Crystal record: C10Cl4N4S4 (P21/c)

C10Cl4N4S4 was derived from C10H4N4S4 (P21/c) by replacing H by Cl.

Method
Our DFT code relaxed the cell in r2SCAN+D3(BJ), with our DFT code's soft PAW datasets, plane waves to 500 eV, Gaussian smearing of 0.02 eV. That geometry also served for the hybrid HSE06+D3(BJ) (VASP).

Computing times, on virtual CPUs of a shared AMD EPYC server
Method | k-points | One run
r2SCAN+D3(BJ) (our DFT code) | 4×4×1 | 1.9 min on 2 CPUs
SCAN+rVV10 (VASP) | 4×4×1 | not given
r2SCAN (our DFT code) | 4×4×1 | 58 s on 2 CPUs
HSE03 (our DFT code) | 3×3×1 | 1.7 min on 2 CPUs
HSE06+D3(BJ) (VASP) | 3×3×1 | not given
One run is the wall time to compute the 44-atom cell from scratch, at fixed geometry with those k-points, plus any analysis of its bands, orbitals and charges, which differs between methods. Semilocal runs correct the energies, forces and stresses of HSE03 (our DFT code) and HSE06+D3(BJ) (VASP) for a coarse k-mesh, and a single run's time leaves them out.

The formation energy's elemental references include diamond-cubic C and the S8 molecule. The HSE06+D3(BJ) k-mesh is coarse, which can put its gap about 0.05 eV off.

Properties
Band gap (eV): r2SCAN+D3(BJ) gives 1.86, HSE06+D3(BJ) gives 2.43
Formation energy (eV/atom): r2SCAN+D3(BJ) gives 0.066
Volume per atom (Å³): r2SCAN+D3(BJ) gives 17.03

In r2SCAN+D3(BJ) the valence edge is mainly C p; the conduction edge is mainly C p, S p and N p. Local-orbital LDA in the program SIESTA has no result, as its relaxation didn't settle in 14 steps. The machine-learned potential PET-MAD-S 1.6+D3(BJ) has no result, as it relaxes the crystal to another structure.

Stability
At 0 K, r2SCAN+D3(BJ) finds no imaginary vibration at the zone centre. In r2SCAN+D3(BJ) it is unstable against its elements.

Structure
Monoclinic, P21/c (No. 14), with a = 6.910 Å, b = 6.145 Å, c = 17.803 Å, β = 97.7°
Cl 4e (0.352, 0.445, 0.2669), 4e (0.100, 0.941, 0.1826)
C 4e (0.405, 0.002, 0.0095), 4e (0.624, 0.287, 0.0608), 4e (0.710, 0.473, 0.1006), 4e (0.269, 0.263, 0.3277), 4e (0.082, 0.263, 0.3460)
N 4e (0.718, 0.157, 0.0189), 4e (0.386, 0.102, 0.3583)
S 4e (0.380, 0.221, 0.0675), 4e (0.049, 0.045, 0.4033)